Relaxed structures: Sn5Ge4Si

Shear strain was applied to Sn5Ge4Si between [001] and [100]. The strain is the decrease of the right angle between them, in hundredths of a radian. Indices refer to the conventional cell of the ordered crystal (Imm2). On the tetragonal axes of the simpler crystal in which Ge and Sn aren't told apart, [001] is of the type <001> and [100] is of the type <100>. Only the atoms relaxed in the strained cells.

Sn5Ge4Si (Imm2), relaxed in PBEsol (our DFT code):
{"group": "Imm2", "cell": {"a": 4.294, "b": 4.305, "c": 30.478}, "sites": [["Ge", "2a", 0, 0, 0.196], ["Ge", "2a", 0, 0, 0.4116], ["Ge", "2a", 0, 0, 0.595], ["Ge", "2a", 0, 0, 0.994], ["Si", "2b", 0, 0.5, 0.4527], ["Sn", "2a", 0, 0, 0.8038], ["Sn", "2b", 0, 0.5, 0.0446], ["Sn", "2b", 0, 0.5, 0.2461], ["Sn", "2b", 0, 0.5, 0.6453], ["Sn", "2b", 0, 0.5, 0.861]]}

Sn5Ge4Si (Imm2), relaxed in N12 (VASP):
{"group": "Imm2", "cell": {"a": 4.292, "b": 4.304, "c": 30.572}, "sites": [["Ge", "2a", 0, 0, 0.1959], ["Ge", "2a", 0, 0, 0.4118], ["Ge", "2a", 0, 0, 0.5949], ["Ge", "2a", 0, 0, 0.9939], ["Si", "2b", 0, 0.5, 0.4527], ["Sn", "2a", 0, 0, 0.8039], ["Sn", "2b", 0, 0.5, 0.0444], ["Sn", "2b", 0, 0.5, 0.2461], ["Sn", "2b", 0, 0.5, 0.6452], ["Sn", "2b", 0, 0.5, 0.8611]]}

Sn5Ge4Si (Imm2), relaxed in HSE06 (our DFT code):
{"group": "Imm2", "cell": {"a": 4.305, "b": 4.305, "c": 30.581}, "sites": [["Ge", "2a", 0, 0, 0.0054], ["Ge", "2a", 0, 0, 0.4046], ["Ge", "2a", 0, 0, 0.5893], ["Ge", "2a", 0, 0, 0.8039], ["Si", "2b", 0, 0.5, 0.0474], ["Sn", "2a", 0, 0, 0.1967], ["Sn", "2b", 0, 0.5, 0.2538], ["Sn", "2b", 0, 0.5, 0.4548], ["Sn", "2b", 0, 0.5, 0.6398], ["Sn", "2b", 0, 0.5, 0.8543]]}

Sn5Ge4Si (Imm2), relaxed in LDA (SIESTA):
{"group": "Imm2", "cell": {"a": 4.28, "b": 4.29, "c": 30.325}, "sites": [["Ge", "2b", 0, 0.5, 0.1961], ["Ge", "2b", 0, 0.5, 0.4113], ["Ge", "2b", 0, 0.5, 0.5951], ["Ge", "2b", 0, 0.5, 0.9941], ["Si", "2a", 0, 0, 0.4526], ["Sn", "2a", 0, 0, 0.0446], ["Sn", "2a", 0, 0, 0.2463], ["Sn", "2a", 0, 0, 0.6454], ["Sn", "2a", 0, 0, 0.8607], ["Sn", "2b", 0, 0.5, 0.8037]]}

Sn5Ge4Si (Imm2), +0.75% shear strain between [001] and [100], relaxed in r2SCAN (our DFT code):
{"group": "Cm", "cell": {"a": 30.872, "b": 4.31, "c": 4.304, "beta": 97.58}, "sites": [["Ge", "2a", 0.0055, 0, 0.0062], ["Ge", "2a", 0.089, 0.5, 0.5877], ["Ge", "2a", 0.304, 0.5, 0.8053], ["Ge", "2a", 0.4047, 0, 0.4058], ["Si", "2a", 0.0473, 0, 0.5469], ["Sn", "2a", 0.1395, 0.5, 0.1366], ["Sn", "2a", 0.1965, 0, 0.1987], ["Sn", "2a", 0.254, 0, 0.7542], ["Sn", "2a", 0.3545, 0.5, 0.3542], ["Sn", "2a", 0.455, 0, 0.9545]]}

Sn5Ge4Si (Imm2), +0.75% shear strain between [001] and [100], relaxed in PBEsol (our DFT code):
{"group": "Cm", "cell": {"a": 30.748, "b": 4.305, "c": 4.294, "beta": 97.6}, "sites": [["Ge", "2a", 0.006, 0, 0.0068], ["Ge", "2a", 0.0884, 0.5, 0.5873], ["Ge", "2a", 0.304, 0.5, 0.8055], ["Ge", "2a", 0.405, 0, 0.4061], ["Si", "2a", 0.0473, 0, 0.5468], ["Sn", "2a", 0.139, 0.5, 0.136], ["Sn", "2a", 0.1962, 0, 0.1983], ["Sn", "2a", 0.2539, 0, 0.754], ["Sn", "2a", 0.3547, 0.5, 0.3545], ["Sn", "2a", 0.4554, 0, 0.9547]]}

Sn5Ge4Si (Imm2), +0.75% shear strain between [001] and [100], relaxed in HSE06 (our DFT code):
{"group": "Cm", "cell": {"a": 30.853, "b": 4.304, "c": 4.305, "beta": 97.59}, "sites": [["Ge", "2a", 0.0054, 0, 0.0062], ["Ge", "2a", 0.0893, 0.5, 0.5882], ["Ge", "2a", 0.3039, 0.5, 0.8052], ["Ge", "2a", 0.4046, 0, 0.4056], ["Si", "2a", 0.0474, 0, 0.5471], ["Sn", "2a", 0.1398, 0.5, 0.137], ["Sn", "2a", 0.1967, 0, 0.1986], ["Sn", "2a", 0.2538, 0, 0.7538], ["Sn", "2a", 0.3543, 0.5, 0.354], ["Sn", "2a", 0.4548, 0, 0.9543]]}

Sn5Ge4Si (Imm2), +0.75% shear strain between [001] and [100], relaxed in LDA (SIESTA):
{"group": "Cm", "cell": {"a": 30.596, "b": 4.289, "c": 4.28, "beta": 97.61}, "sites": [["Ge", "2a", 0.0059, 0, 0.0067], ["Ge", "2a", 0.0887, 0.5, 0.5875], ["Ge", "2a", 0.3039, 0.5, 0.8052], ["Ge", "2a", 0.4049, 0, 0.406], ["Si", "2a", 0.0474, 0, 0.547], ["Sn", "2a", 0.1393, 0.5, 0.1363], ["Sn", "2a", 0.1963, 0, 0.1985], ["Sn", "2a", 0.2537, 0, 0.754], ["Sn", "2a", 0.3546, 0.5, 0.3542], ["Sn", "2a", 0.4554, 0, 0.9547]]}

Sn5Ge4Si (Imm2), +1.5% shear strain between [001] and [100], relaxed in r2SCAN (our DFT code):
{"group": "Cm", "cell": {"a": 30.84, "b": 4.31, "c": 4.304, "beta": 97.16}, "sites": [["Ge", "2a", 0.0055, 0, 0.0068], ["Ge", "2a", 0.089, 0.5, 0.5865], ["Ge", "2a", 0.304, 0.5, 0.8067], ["Ge", "2a", 0.4047, 0, 0.4069], ["Si", "2a", 0.0473, 0, 0.5465], ["Sn", "2a", 0.1395, 0.5, 0.1337], ["Sn", "2a", 0.1965, 0, 0.2007], ["Sn", "2a", 0.254, 0, 0.7543], ["Sn", "2a", 0.3545, 0.5, 0.3539], ["Sn", "2a", 0.455, 0, 0.9539]]}

Sn5Ge4Si (Imm2), +1.5% shear strain between [001] and [100], relaxed in PBEsol (our DFT code):
{"group": "Cm", "cell": {"a": 30.716, "b": 4.305, "c": 4.294, "beta": 97.18}, "sites": [["Ge", "2a", 0.006, 0, 0.0076], ["Ge", "2a", 0.0884, 0.5, 0.5862], ["Ge", "2a", 0.304, 0.5, 0.807], ["Ge", "2a", 0.405, 0, 0.4072], ["Si", "2a", 0.0473, 0, 0.5464], ["Sn", "2a", 0.139, 0.5, 0.1331], ["Sn", "2a", 0.1962, 0, 0.2003], ["Sn", "2a", 0.2539, 0, 0.7539], ["Sn", "2a", 0.3547, 0.5, 0.3542], ["Sn", "2a", 0.4554, 0, 0.9541]]}

Sn5Ge4Si (Imm2), +1.5% shear strain between [001] and [100], relaxed in HSE06 (our DFT code):
{"group": "Cm", "cell": {"a": 30.821, "b": 4.304, "c": 4.305, "beta": 97.17}, "sites": [["Ge", "2a", 0.0054, 0, 0.0069], ["Ge", "2a", 0.0893, 0.5, 0.587], ["Ge", "2a", 0.3039, 0.5, 0.8065], ["Ge", "2a", 0.4046, 0, 0.4067], ["Si", "2a", 0.0474, 0, 0.5467], ["Sn", "2a", 0.1398, 0.5, 0.1342], ["Sn", "2a", 0.1967, 0, 0.2006], ["Sn", "2a", 0.2538, 0, 0.754], ["Sn", "2a", 0.3543, 0.5, 0.3537], ["Sn", "2a", 0.4548, 0, 0.9537]]}

Sn5Ge4Si (Imm2), +1.5% shear strain between [001] and [100], relaxed in LDA (SIESTA):
{"group": "Cm", "cell": {"a": 30.565, "b": 4.289, "c": 4.28, "beta": 97.19}, "sites": [["Ge", "2a", 0.0059, 0, 0.0075], ["Ge", "2a", 0.0887, 0.5, 0.5864], ["Ge", "2a", 0.3039, 0.5, 0.8067], ["Ge", "2a", 0.4049, 0, 0.407], ["Si", "2a", 0.0474, 0, 0.5465], ["Sn", "2a", 0.1393, 0.5, 0.1333], ["Sn", "2a", 0.1963, 0, 0.2007], ["Sn", "2a", 0.2537, 0, 0.7541], ["Sn", "2a", 0.3546, 0.5, 0.3539], ["Sn", "2a", 0.4554, 0, 0.954]]}

Sn5Ge4Si (Imm2), +2.25% shear strain between [001] and [100], relaxed in r2SCAN (our DFT code):
{"group": "Cm", "cell": {"a": 30.809, "b": 4.31, "c": 4.304, "beta": 96.74}, "sites": [["Ge", "2a", 0.0055, 0, 0.0075], ["Ge", "2a", 0.089, 0.5, 0.5854], ["Ge", "2a", 0.304, 0.5, 0.8081], ["Ge", "2a", 0.4047, 0, 0.408], ["Si", "2a", 0.0473, 0, 0.5461], ["Sn", "2a", 0.1395, 0.5, 0.1309], ["Sn", "2a", 0.1965, 0, 0.2026], ["Sn", "2a", 0.254, 0, 0.7543], ["Sn", "2a", 0.3545, 0.5, 0.3537], ["Sn", "2a", 0.455, 0, 0.9534]]}

Sn5Ge4Si (Imm2), +2.25% shear strain between [001] and [100], relaxed in PBEsol (our DFT code):
{"group": "Cm", "cell": {"a": 30.686, "b": 4.305, "c": 4.294, "beta": 96.75}, "sites": [["Ge", "2a", 0.006, 0, 0.0084], ["Ge", "2a", 0.0884, 0.5, 0.5848], ["Ge", "2a", 0.304, 0.5, 0.8085], ["Ge", "2a", 0.405, 0, 0.4084], ["Si", "2a", 0.0473, 0, 0.546], ["Sn", "2a", 0.139, 0.5, 0.1299], ["Sn", "2a", 0.1961, 0, 0.2026], ["Sn", "2a", 0.2539, 0, 0.7542], ["Sn", "2a", 0.3548, 0.5, 0.3539], ["Sn", "2a", 0.4555, 0, 0.9534]]}

Sn5Ge4Si (Imm2), +2.25% shear strain between [001] and [100], relaxed in N12 (VASP):
{"group": "Cm", "cell": {"a": 30.775, "b": 4.304, "c": 4.293, "beta": 96.73}, "sites": [["Ge", "2a", 0.0061, 0, 0.0074], ["Ge", "2a", 0.0882, 0.5, 0.5844], ["Ge", "2a", 0.304, 0.5, 0.809], ["Ge", "2a", 0.4051, 0, 0.4094], ["Si", "2a", 0.0473, 0, 0.5451], ["Sn", "2a", 0.1389, 0.5, 0.1299], ["Sn", "2a", 0.196, 0, 0.2017], ["Sn", "2a", 0.2539, 0, 0.7537], ["Sn", "2a", 0.3548, 0.5, 0.3547], ["Sn", "2a", 0.4556, 0, 0.9546]]}

Sn5Ge4Si (Imm2), +2.25% shear strain between [001] and [100], relaxed in HSE06 (our DFT code):
{"group": "Cm", "cell": {"a": 30.79, "b": 4.304, "c": 4.306, "beta": 96.75}, "sites": [["Ge", "2a", 0.0054, 0, 0.0076], ["Ge", "2a", 0.0893, 0.5, 0.5861], ["Ge", "2a", 0.3039, 0.5, 0.8078], ["Ge", "2a", 0.4046, 0, 0.4078], ["Si", "2a", 0.0474, 0, 0.5464], ["Sn", "2a", 0.1398, 0.5, 0.1316], ["Sn", "2a", 0.1967, 0, 0.2023], ["Sn", "2a", 0.2538, 0, 0.7538], ["Sn", "2a", 0.3543, 0.5, 0.3535], ["Sn", "2a", 0.4548, 0, 0.9532]]}

Sn5Ge4Si (Imm2), +2.25% shear strain between [001] and [100], relaxed in LDA (SIESTA):
{"group": "Cm", "cell": {"a": 30.534, "b": 4.289, "c": 4.28, "beta": 96.77}, "sites": [["Ge", "2a", 0.0059, 0, 0.0084], ["Ge", "2a", 0.0887, 0.5, 0.5853], ["Ge", "2a", 0.3039, 0.5, 0.8082], ["Ge", "2a", 0.4049, 0, 0.408], ["Si", "2a", 0.0474, 0, 0.5462], ["Sn", "2a", 0.1393, 0.5, 0.1304], ["Sn", "2a", 0.1962, 0, 0.2026], ["Sn", "2a", 0.2537, 0, 0.754], ["Sn", "2a", 0.3546, 0.5, 0.3537], ["Sn", "2a", 0.4554, 0, 0.9532]]}
